Orthorhombic Mg2CdHgSSe3 from first principles

Mg2CdHgSSe3 was built from Cd3HgSSe3 (Amm2; itself made from CdSe by substitution) by replacing 66.7% of the Cd by Mg in an ordered pattern.

How was it computed?
The geometry is from HSE06 (our DFT code, 420 eV cutoff) under symmetry constraints. Single-point runs followed with G0W0@r2SCAN (VASP) and LDA+SOC (VASP). Values from r2SCAN (our DFT code) follow a separate relaxation.

Computing times, on virtual CPUs of a shared AMD EPYC server
Method | k-points | One run
HSE06 (our DFT code) | 6×4×4 | 1.7 min on 4 CPUs
r2SCAN (our DFT code) | 6×4×4 | 72 s on 1 CPU
LDA+SOC (VASP) | 6×4×4 | not given
LAK (VASP) | 6×4×4 | not given
DD-PBE0 (VASP) | 3×2×2 | not given
G0W0@r2SCAN (VASP) | 3×2×2 | not given
evGW0@PBEsol (VASP) | 3×2×2 | not given
One run is the wall time to compute the 8-atom cell from scratch, at fixed geometry with those k-points, plus any analysis of its bands, orbitals and charges, which differs between methods. One run of DD-PBE0 (VASP) leaves out the run for its permittivity.

The G0W0@r2SCAN gap is rough, as its basis and k-mesh aren't fully converged. The formation energy's elemental references include the S8 molecule.

Where are the atoms?
The crystal is orthorhombic (Amm2). Its primitive cell in extended XYZ format, in Å:
8
Lattice="4.2538 0 0 0 4.2459 5.9363 0 -4.2459 5.9363" pbc="T T T"
S 0 0 10.317
Se 0 0 4.363
Se 2.127 -2.116 7.493
Se 2.127 2.116 7.493
Mg 0 -2.056 8.947
Mg 0 2.056 8.947
Cd 2.127 0 5.919
Hg 2.127 0 11.821

Mg has 1 S at 2.47 and 3 Se at 2.57 to 2.58 Å; Cd has 4 Se at 2.64 Å; Hg has 2 S at 2.60 and 2 Se at 2.67 Å.

What does the calculation predict?
Property | Method and value
Band gap (eV) | HSE06 gives 1.84, G0W0@r2SCAN gives 2.12, r2SCAN gives 1.36, LDA+SOC gives 0.70
Formation energy (eV/atom) | HSE06 gives −0.979, r2SCAN gives −0.999
Volume per atom (Å³) | HSE06 gives 26.80, r2SCAN gives 26.76
Harmonic-mean electron mass (m_e) | r2SCAN gives 0.161
Harmonic-mean hole mass (m_e) | r2SCAN gives 0.38

In HSE06 the gap is direct. The self-consistent evGW0@PBEsol in the program VASP gives a band gap of 1.90 eV.

What is known of its stability?
At 0 K, HSE06 finds no imaginary vibration at the zone centre.